Relaxed structures: ZrS2

The amount of Se in a sheet of ZrS2 was varied, by putting it in place of one S atom in cells of 72, 48 and 27 atoms. In each cell the atoms and the in-plane lattice relaxed.

A sheet of ZrS2, relaxed in HSE06:
3
Lattice="1.8388 -3.1849 0 1.8388 3.1849 0 0 0 15.9144" pbc="T T F"
S 1.839 -1.062 6.524
Zr 0 0 7.957
S 1.839 1.062 9.39

A sheet of ZrS2, relaxed in r2SCAN+rVV10:
3
Lattice="1.8392 -3.1855 0 1.8392 3.1855 0 0 0 15.9144" pbc="T T F"
S 1.839 -1.062 6.517
Zr 0 0 7.957
S 1.839 1.062 9.398

A sheet of ZrS2, relaxed in HISS:
3
Lattice="1.8408 -3.1884 0 1.8408 3.1884 0 0 0 15.9144" pbc="T T F"
S 1.841 -1.063 6.537
Zr 0 0 7.957
S 1.841 1.063 9.378

Se substituting for S in a sheet of ZrS2, 2.08% Se, relaxed in HSE06:
72
Lattice="-5.5221 -15.9315 0 16.5581 -3.1835 0 0 0 15.9144" pbc="T T F"
S 3.679 -16.992 6.517
S 7.363 -16.991 6.522
S -1.853 -13.813 6.55
S 1.834 -13.806 6.521
S 5.519 -13.806 6.513
S 9.201 -13.809 6.522
S -3.681 -10.615 6.528
S -0.003 -10.624 6.521
S 3.678 -10.62 6.512
S 7.358 -10.619 6.512
S 11.037 -10.618 6.516
S -1.84 -7.433 6.517
S 1.839 -7.433 6.513
S 5.519 -7.433 6.512
S 9.199 -7.432 6.513
S 12.878 -7.432 6.517
S 0.003 -4.243 6.522
S 3.677 -4.242 6.522
S 7.359 -4.247 6.516
S 11.038 -4.246 6.517
S 14.715 -4.247 6.529
S 5.525 -1.064 6.528
S 11.05 -16.998 6.551
S 1.84 -1.046 6.551
Zr 5.517 -15.93 7.947
Zr 3.679 -12.743 7.945
Zr 7.357 -12.742 7.945
Zr 1.839 -9.557 7.945
Zr 5.518 -9.558 7.945
Zr 9.197 -9.556 7.946
Zr 12.876 -9.555 7.948
Zr -0.001 -6.372 7.947
Zr 3.679 -6.372 7.945
Zr 7.358 -6.372 7.946
Zr 11.036 -6.372 7.948
Zr 9.199 -3.186 7.948
Zr -1.824 -15.941 7.967
Zr 1.843 -15.93 7.956
Zr 9.194 -15.927 7.966
Zr -3.681 -12.724 7.967
Zr 0.001 -12.743 7.964
Zr 11.034 -12.738 7.958
Zr -1.838 -9.554 7.956
Zr 14.715 -6.374 7.957
Zr 1.84 -3.189 7.966
Zr 5.522 -3.19 7.958
Zr 12.873 -3.184 7.957
Zr 16.541 -3.193 7.969
S 9.178 -18.052 9.397
S 0.014 -14.867 9.396
S 3.682 -14.865 9.384
S 7.351 -14.863 9.386
S 11.026 -14.854 9.396
S -1.832 -11.669 9.396
S 1.844 -11.679 9.385
S 5.517 -11.681 9.379
S 9.19 -11.677 9.384
S 12.876 -11.675 9.386
S 0.003 -8.494 9.384
S 3.678 -8.497 9.379
S 7.355 -8.497 9.379
S 11.035 -8.496 9.381
S -1.843 -5.317 9.385
S 1.84 -5.317 9.386
S 5.519 -5.317 9.384
S 9.196 -5.311 9.381
S 12.871 -5.312 9.386
S -0.008 -2.14 9.397
S 3.685 -2.139 9.396
S 7.363 -2.126 9.386
S 11.032 -2.121 9.385
Se -3.682 -14.869 9.601

Se substituting for S in a sheet of ZrS2, 2.08% Se, relaxed in PBEsol:
72
Lattice="-5.4502 -15.7369 0 16.3537 -3.1485 0 0 0 15.9144" pbc="T T F"
S 3.638 -16.786 6.503
S 7.274 -16.786 6.505
S 10.915 -16.793 6.527
S -1.825 -13.644 6.526
S 1.816 -13.639 6.505
S 5.453 -13.639 6.5
S 9.089 -13.642 6.506
S 12.72 -13.631 6.511
S 0 -10.494 6.505
S 3.636 -10.491 6.499
S 7.27 -10.491 6.5
S 10.902 -10.492 6.504
S -1.815 -7.342 6.503
S 1.818 -7.343 6.5
S 5.453 -7.344 6.5
S 9.086 -7.344 6.502
S 12.72 -7.346 6.503
S 0.003 -4.192 6.505
S 3.634 -4.193 6.506
S 7.268 -4.198 6.504
S 10.902 -4.197 6.503
S 14.532 -4.2 6.511
S 5.459 -1.054 6.511
S 1.818 -1.037 6.527
Zr 5.452 -15.738 7.949
Zr 3.636 -12.589 7.947
Zr 7.269 -12.59 7.947
Zr 1.819 -9.442 7.947
Zr 5.452 -9.443 7.95
Zr 0 -6.295 7.949
Zr 3.635 -6.296 7.947
Zr -1.8 -15.747 7.958
Zr 1.822 -15.737 7.956
Zr 9.083 -15.736 7.963
Zr -3.633 -12.57 7.958
Zr 0.004 -12.588 7.962
Zr 10.901 -12.586 7.96
Zr -1.814 -9.439 7.956
Zr 9.085 -9.443 7.95
Zr 12.719 -9.442 7.95
Zr 7.268 -6.296 7.95
Zr 10.901 -6.297 7.951
Zr 14.535 -6.299 7.957
Zr 1.817 -3.151 7.963
Zr 5.454 -3.152 7.96
Zr 16.338 -3.158 7.961
Zr 9.086 -3.15 7.95
Zr 12.716 -3.148 7.957
S 9.071 -17.834 9.409
S 0.014 -14.686 9.408
S 3.639 -14.686 9.4
S 7.264 -14.685 9.402
S 10.894 -14.68 9.408
S -1.808 -11.531 9.408
S 1.822 -11.538 9.401
S 5.451 -11.542 9.397
S 9.079 -11.539 9.402
S 12.72 -11.538 9.403
S 0.004 -8.391 9.4
S 3.634 -8.394 9.397
S 7.266 -8.395 9.399
S 10.901 -8.395 9.4
S -1.818 -5.251 9.401
S 1.818 -5.252 9.402
S 5.45 -5.253 9.402
S 9.084 -5.248 9.4
S 12.715 -5.249 9.402
S -0.006 -2.112 9.409
S 3.637 -2.111 9.408
S 7.271 -2.101 9.403
S 10.898 -2.097 9.401
Se -3.633 -14.688 9.607

Se substituting for S in a sheet of ZrS2, 2.08% Se, relaxed in r2SCAN:
72
Lattice="-5.5443 -15.9979 0 16.6268 -3.1974 0 0 0 15.9144" pbc="T T F"
S 3.695 -17.063 6.515
S 7.394 -17.061 6.519
S 11.095 -17.069 6.546
S -1.859 -13.87 6.544
S 1.842 -13.863 6.518
S 5.542 -13.864 6.512
S 9.238 -13.868 6.519
S -3.696 -10.66 6.526
S -0.002 -10.669 6.518
S 3.694 -10.664 6.511
S 7.389 -10.664 6.512
S 11.082 -10.663 6.516
S -1.847 -7.464 6.515
S 1.847 -7.464 6.512
S 5.542 -7.465 6.512
S 9.236 -7.464 6.513
S 12.931 -7.464 6.516
S 0.004 -4.261 6.519
S 3.692 -4.261 6.519
S 7.389 -4.266 6.516
S 11.084 -4.264 6.516
S 14.776 -4.266 6.527
S 1.848 -1.052 6.546
S 5.547 -1.068 6.526
Zr 5.541 -15.997 7.948
Zr 3.694 -12.797 7.946
Zr 7.388 -12.796 7.946
Zr 1.847 -9.598 7.946
Zr 5.541 -9.598 7.947
Zr 9.235 -9.597 7.948
Zr 12.93 -9.596 7.949
Zr -0.001 -6.398 7.948
Zr 3.694 -6.399 7.946
Zr 7.389 -6.399 7.948
Zr 11.082 -6.399 7.949
Zr 9.237 -3.2 7.949
Zr -1.832 -16.007 7.966
Zr 1.851 -15.996 7.956
Zr 9.233 -15.995 7.965
Zr -3.696 -12.778 7.966
Zr 0.002 -12.796 7.964
Zr 11.08 -12.792 7.959
Zr -1.845 -9.594 7.956
Zr 14.777 -6.401 7.957
Zr 1.847 -3.202 7.965
Zr 5.544 -3.203 7.959
Zr 12.927 -3.197 7.957
Zr 16.61 -3.207 7.968
S 9.216 -18.127 9.398
S 0.016 -14.928 9.397
S 3.698 -14.928 9.385
S 7.384 -14.927 9.388
S 11.071 -14.916 9.398
S -1.837 -11.718 9.397
S 1.851 -11.728 9.387
S 5.54 -11.731 9.381
S 9.23 -11.727 9.386
S 12.93 -11.725 9.388
S 0.004 -8.529 9.385
S 3.693 -8.532 9.381
S 7.387 -8.532 9.382
S 11.081 -8.531 9.384
S -1.85 -5.338 9.387
S 1.847 -5.338 9.388
S 5.542 -5.339 9.386
S 9.235 -5.333 9.384
S 12.925 -5.334 9.388
S -0.008 -2.151 9.398
S 3.7 -2.15 9.398
S 7.394 -2.135 9.388
S 11.079 -2.13 9.387
Se -3.697 -14.931 9.593

Se substituting for S in a sheet of ZrS2, 3.12% Se, relaxed in HSE06:
48
Lattice="7.3623 -12.7519 0 7.3623 12.7519 0 0 0 15.9144" pbc="T T F"
S 7.375 -10.634 6.544
S 5.524 -7.442 6.517
S 9.203 -7.435 6.524
S 7.362 -4.251 6.517
S 11.044 -4.251 6.517
S 3.679 -4.247 6.517
S 5.525 -1.065 6.524
S 9.203 -1.062 6.517
S 12.881 -1.065 6.524
S 1.841 -1.048 6.544
S 3.669 2.118 6.544
S 7.358 2.126 6.517
S 11.048 2.126 6.517
S 5.52 5.31 6.517
S 9.203 5.313 6.51
S 7.365 8.505 6.517
Zr 3.681 -6.376 7.941
Zr 9.203 -3.188 7.948
Zr 9.203 3.188 7.941
Zr 7.363 6.376 7.941
Zr 5.52 -9.563 7.958
Zr 9.203 -9.545 7.962
Zr 7.36 -6.373 7.952
Zr 1.841 -3.19 7.958
Zr 5.523 -3.192 7.952
Zr 3.698 -0.01 7.962
Zr 7.366 0 7.952
Zr 11.04 0 7.952
Zr 14.708 -0.01 7.962
Zr 5.524 3.189 7.958
Zr 3.684 6.379 7.952
Zr 5.52 9.56 7.952
S 7.352 -8.489 9.389
S 5.517 -5.316 9.381
S 9.203 -5.311 9.381
S 3.686 -2.14 9.389
S 7.365 -2.127 9.381
S 11.041 -2.127 9.381
S 5.537 1.065 9.389
S 9.203 1.068 9.381
S 12.869 1.065 9.389
S 3.691 4.263 9.389
S 7.368 4.254 9.378
S 11.038 4.254 9.378
S 5.526 7.436 9.381
S 9.203 7.432 9.378
S 7.357 10.612 9.389
Se 1.841 1.063 9.592

Se substituting for S in a sheet of ZrS2, 3.12% Se, relaxed in PBEsol:
48
Lattice="7.2749 -12.6005 0 7.2749 12.6005 0 0 0 15.9144" pbc="T T F"
S 7.286 -10.507 6.525
S 5.459 -7.353 6.504
S 9.094 -7.344 6.511
S 3.636 -4.196 6.504
S 7.274 -4.201 6.505
S 10.913 -4.201 6.505
S 5.462 -1.053 6.511
S 12.726 -1.053 6.511
S 1.819 -1.037 6.525
S 9.094 -1.049 6.505
S 3.627 2.094 6.525
S 7.271 2.099 6.504
S 10.916 2.099 6.504
S 5.454 5.247 6.504
S 9.094 5.25 6.496
S 7.276 8.404 6.504
Zr 3.637 -6.3 7.941
Zr 9.094 -3.15 7.949
Zr 9.094 3.15 7.941
Zr 7.275 6.3 7.941
Zr 9.094 -9.432 7.955
Zr 7.273 -6.297 7.955
Zr 5.458 -3.153 7.955
Zr 3.653 -0.009 7.955
Zr 7.278 0.001 7.955
Zr 10.909 0.001 7.955
Zr 14.534 -0.009 7.955
Zr 5.459 3.152 7.958
Zr 12.729 3.152 7.958
Zr 3.64 6.303 7.955
Zr 5.455 9.447 7.955
Zr 9.094 9.447 7.958
S 7.266 -8.392 9.402
S 5.451 -5.253 9.397
S 9.094 -5.248 9.398
S 3.64 -2.112 9.402
S 7.277 -2.101 9.398
S 10.91 -2.101 9.398
S 5.468 1.053 9.402
S 9.094 1.056 9.397
S 12.72 1.053 9.402
S 3.646 4.209 9.402
S 7.281 4.203 9.393
S 10.907 4.203 9.393
S 5.462 7.347 9.397
S 9.094 7.344 9.393
S 7.272 10.489 9.402
Se 1.819 1.05 9.6

Se substituting for S in a sheet of ZrS2, 3.12% Se, relaxed in r2SCAN:
48
Lattice="7.3934 -12.8058 0 7.3934 12.8058 0 0 0 15.9144" pbc="T T F"
S 7.406 -10.679 6.543
S 5.547 -7.474 6.515
S 9.242 -7.466 6.523
S 3.694 -4.265 6.515
S 7.393 -4.269 6.514
S 11.091 -4.269 6.514
S 1.848 -1.053 6.543
S 5.548 -1.069 6.523
S 9.242 -1.066 6.514
S 12.935 -1.069 6.523
S 3.684 2.127 6.543
S 7.389 2.135 6.515
S 11.094 2.135 6.515
S 5.543 5.332 6.515
S 9.242 5.336 6.507
S 7.396 8.541 6.515
Zr 3.696 -6.403 7.941
Zr 9.242 -3.201 7.947
Zr 9.242 3.202 7.941
Zr 7.394 6.403 7.941
Zr 9.242 -9.585 7.962
Zr 7.391 -6.4 7.952
Zr 5.547 -3.205 7.952
Zr 3.714 -0.01 7.962
Zr 7.397 0 7.952
Zr 11.086 0 7.952
Zr 14.77 -0.01 7.962
Zr 5.547 3.203 7.959
Zr 12.936 3.203 7.959
Zr 3.699 6.406 7.952
Zr 5.543 9.601 7.952
Zr 9.242 9.602 7.959
S 7.383 -8.525 9.391
S 5.541 -5.338 9.383
S 9.242 -5.333 9.383
S 3.702 -2.15 9.391
S 7.396 -2.136 9.383
S 11.087 -2.136 9.383
S 5.561 1.07 9.391
S 9.242 1.072 9.383
S 12.922 1.07 9.391
S 3.707 4.281 9.391
S 7.399 4.272 9.381
S 11.084 4.272 9.381
S 5.549 7.468 9.383
S 9.242 7.463 9.381
S 7.388 10.656 9.391
Se 1.848 1.067 9.593

Se substituting for S in a sheet of ZrS2, 5.56% Se, relaxed in HSE06:
27
Lattice="5.5289 -9.5764 0 5.5289 9.5764 0 0 0 15.9144" pbc="T T F"
S 5.541 -7.455 6.534
S 3.685 -4.257 6.515
S 7.372 -4.252 6.52
S 1.843 -1.05 6.534
S 5.532 -1.066 6.52
S 9.212 -1.066 6.52
S 3.674 2.121 6.534
S 7.372 2.129 6.515
S 5.53 5.32 6.515
Zr 3.684 -6.383 7.946
Zr 1.843 -3.194 7.946
Zr 5.531 3.193 7.946
Zr 7.372 -6.366 7.95
Zr 5.527 -3.193 7.951
Zr 3.702 -0.009 7.95
Zr 7.372 0.002 7.951
Zr 11.042 -0.009 7.95
Zr 3.688 6.383 7.951
S 5.519 -5.314 9.379
S 3.687 -2.14 9.379
S 7.372 -2.128 9.377
S 5.539 1.069 9.379
S 9.205 1.069 9.379
S 3.696 4.263 9.379
S 7.372 4.256 9.375
S 5.528 7.437 9.379
Se 1.843 1.064 9.579

Se substituting for S in a sheet of ZrS2, 5.56% Se, relaxed in PBEsol:
27
Lattice="5.4656 -9.4667 0 5.4656 9.4667 0 0 0 15.9144" pbc="T T F"
S 5.477 -7.37 6.519
S 3.644 -4.207 6.502
S 7.287 -4.202 6.51
S 5.47 -1.055 6.51
S 9.105 -1.055 6.51
S 1.822 -1.038 6.519
S 3.632 2.097 6.519
S 7.288 2.103 6.502
S 5.465 5.26 6.502
Zr 7.288 -6.293 7.947
Zr 3.659 -0.009 7.947
Zr 10.916 -0.009 7.947
Zr 5.467 3.157 7.945
Zr 9.108 3.157 7.945
Zr 7.287 6.309 7.945
Zr 5.464 -3.157 7.954
Zr 7.287 0.002 7.954
Zr 3.646 6.31 7.954
S 5.456 -5.256 9.392
S 3.642 -2.113 9.392
S 7.288 -2.104 9.392
S 5.473 1.058 9.392
S 9.102 1.058 9.392
S 3.653 4.211 9.392
S 7.287 4.207 9.388
S 5.468 7.353 9.392
Se 1.822 1.052 9.589

Se substituting for S in a sheet of ZrS2, 5.56% Se, relaxed in r2SCAN:
27
Lattice="5.5525 -9.6172 0 5.5525 9.6172 0 0 0 15.9144" pbc="T T F"
S 5.565 -7.487 6.533
S 3.701 -4.275 6.513
S 7.403 -4.271 6.518
S 1.851 -1.055 6.533
S 5.556 -1.07 6.518
S 9.251 -1.07 6.518
S 3.69 2.13 6.533
S 7.403 2.138 6.513
S 5.553 5.342 6.513
Zr 5.554 3.207 7.946
Zr 9.252 3.207 7.946
Zr 7.403 6.409 7.946
Zr 7.403 -6.393 7.95
Zr 5.551 -3.207 7.951
Zr 3.718 -0.009 7.95
Zr 7.403 0.002 7.951
Zr 11.089 -0.009 7.95
Zr 3.703 6.41 7.951
S 5.543 -5.336 9.381
S 3.703 -2.149 9.381
S 7.403 -2.137 9.378
S 5.563 1.074 9.381
S 9.243 1.074 9.381
S 3.711 4.281 9.381
S 7.403 4.274 9.378
S 5.552 7.468 9.381
Se 1.851 1.069 9.579

Se substituting for S in a sheet of ZrS2, 5.56% Se, relaxed in r2SCAN+rVV10:
27
Lattice="5.5306 -9.5793 0 5.5306 9.5793 0 0 0 15.9144" pbc="T T F"
S 5.542 -7.457 6.527
S 3.686 -4.258 6.508
S 7.374 -4.254 6.513
S 1.844 -1.051 6.527
S 5.533 -1.066 6.513
S 9.215 -1.066 6.513
S 3.675 2.122 6.527
S 7.374 2.13 6.508
S 5.532 5.321 6.508
Zr 5.532 3.194 7.947
Zr 9.216 3.194 7.947
Zr 7.374 6.384 7.947
Zr 7.374 -6.368 7.95
Zr 5.529 -3.194 7.95
Zr 3.703 -0.009 7.95
Zr 7.374 0.002 7.95
Zr 11.045 -0.009 7.95
Zr 3.689 6.385 7.95
S 5.521 -5.315 9.386
S 3.688 -2.14 9.386
S 7.374 -2.129 9.383
S 5.541 1.069 9.386
S 9.207 1.069 9.386
S 3.696 4.264 9.386
S 7.374 4.257 9.384
S 5.529 7.439 9.386
Se 1.844 1.064 9.582

Se substituting for S in a sheet of ZrS2, 5.56% Se, relaxed in HISS:
27
Lattice="5.5318 -9.5814 0 5.5318 9.5814 0 0 0 15.9144" pbc="T T F"
S 5.544 -7.459 6.546
S 3.687 -4.259 6.526
S 7.376 -4.255 6.53
S 1.844 -1.051 6.546
S 5.534 -1.066 6.53
S 9.217 -1.066 6.53
S 3.676 2.122 6.546
S 7.376 2.13 6.526
S 5.533 5.322 6.526
Zr 3.687 -6.387 7.946
Zr 1.844 -3.195 7.946
Zr 5.53 -3.195 7.949
Zr 7.376 0.002 7.949
Zr 5.533 3.195 7.946
Zr 3.69 6.387 7.949
Zr 7.376 -6.368 7.952
Zr 3.705 -0.01 7.952
Zr 11.047 -0.01 7.952
S 5.523 -5.315 9.368
S 3.69 -2.141 9.368
S 7.376 -2.129 9.364
S 5.543 1.069 9.368
S 9.208 1.069 9.368
S 3.697 4.266 9.368
S 7.376 4.258 9.364
S 5.53 7.44 9.368
Se 1.844 1.065 9.567
